Relaxed structures: GaAl2N3

In GaAl2N3, one Ga atom in 4 (site 1 of 2) was replaced by Ti or In. All runs used one cell of 24 atoms, in which the atoms and the lattice relaxed.

Ti substituting for Ga (site 1 of 2) in GaAl2N3 (Pm), 1 in 4, spin-polarized, relaxed in PBE (VASP):
24
Lattice="-3.1561 -5.4645 0.0023 -3.1561 5.4645 -0.0023 3.1561 -0.0121 -7.7348" pbc="T T T"
Ti 0 -5.466 -7.728
N 0 -3.594 -7.127
N 0 1.852 -7.135
N -1.579 -0.975 -7.035
N 1.579 -0.975 -7.035
Ga 0 1.82 -5.157
Ga 0 -3.639 -5.143
Al -1.579 -0.932 -5.123
Al -1.577 4.533 -5.126
N -1.577 -4.602 -4.489
N -3.156 -1.792 -4.481
N 0 -1.787 -4.477
N -1.579 0.863 -4.491
Al -1.575 -4.552 -2.587
Al -3.156 -1.83 -2.576
Al -1.581 0.913 -2.589
Al -3.156 3.632 -2.58
N -3.156 -0.004 -1.988
N 0 -0.004 -1.995
N -1.578 -2.734 -1.942
N -1.578 2.73 -1.944
Al -1.572 -2.725 -0.024
Ga -3.156 -0.008 -0.013
Al -1.584 2.739 -0.026

In substituting for Ga (site 1 of 2) in GaAl2N3 (Pm), 1 in 4, relaxed in PBE (VASP):
24
Lattice="-3.1773 -5.4977 -0.0001 -3.1773 5.4977 0.0001 3.1773 -0.0156 -7.7806" pbc="T T T"
Ga 0 -0.03 -7.77
N 0 1.863 -7.178
N 0 -3.531 -7.138
N -1.497 -1.038 -7.029
N 1.497 -1.038 -7.029
Ga 0 -3.646 -5.187
Ga 0 1.832 -5.191
Al -1.574 -0.943 -5.138
Al -1.604 4.555 -5.138
N -1.579 -4.623 -4.535
N -3.177 -1.799 -4.502
N 0 -1.811 -4.486
N -1.599 0.875 -4.535
Al -1.577 -4.574 -2.628
Al -3.177 -1.839 -2.586
Al -1.6 0.923 -2.628
Al -3.177 3.647 -2.603
N 0 0.002 -2.147
N -3.177 -0.002 -1.99
N -1.588 -2.751 -1.946
N -1.589 2.746 -1.946
Al -4.761 -2.744 -0.011
Al -1.594 -2.744 -0.011
In 0 -0.011 -0.016
